Relaxed structures: NbW2Si6

A uniaxial stress strained NbW2Si6 along [100]. Positive strain is tensile. Indices refer to the conventional cell of the ordered crystal (C222). On the hexagonal axes of the simpler crystal in which Nb and W aren't told apart, [100] is of the type <11-20>. The atoms and the rest of the lattice relaxed, so that the only stress is the imposed one.

NbW2Si6 (C222), +1% uniaxial strain along [100], relaxed in PBEsol (Quantum ESPRESSO):
{"group": "C222", "cell": {"a": 4.717, "b": 8.025, "c": 6.521}, "sites": [["Nb", "2c", 0, 0.5, 0.5], ["Si", "4h", 0, 0.162, 0.5], ["Si", "8l", 0.2428, 0.0813, 0.8341], ["W", "4k", 0.25, 0.25, 0.1649]]}

NbW2Si6 (C222), +2% uniaxial strain along [100], relaxed in PBEsol (Quantum ESPRESSO):
{"group": "C222", "cell": {"a": 4.764, "b": 8.016, "c": 6.507}, "sites": [["Nb", "2c", 0, 0.5, 0.5], ["Si", "4h", 0, 0.162, 0.5], ["Si", "8l", 0.2426, 0.0812, 0.8341], ["W", "4k", 0.25, 0.25, 0.1651]]}

NbW2Si6 (C222), +3% uniaxial strain along [100], relaxed in PBEsol (Quantum ESPRESSO):
{"group": "C222", "cell": {"a": 4.81, "b": 8.008, "c": 6.493}, "sites": [["Nb", "2c", 0, 0.5, 0.5], ["Si", "4h", 0, 0.162, 0.5], ["Si", "8l", 0.2424, 0.0812, 0.8341], ["W", "4k", 0.25, 0.25, 0.1654]]}

NbW2Si6 (C222), +3% uniaxial strain along [100], other dimensions held, relaxed in PBEsol (Quantum ESPRESSO):
{"group": "C222", "cell": {"a": 4.81, "b": 8.035, "c": 6.535}, "sites": [["Nb", "2c", 0, 0.5, 0.5], ["Si", "4h", 0, 0.1621, 0.5], ["Si", "8l", 0.2425, 0.0812, 0.8342], ["W", "4k", 0.25, 0.25, 0.1652]]}
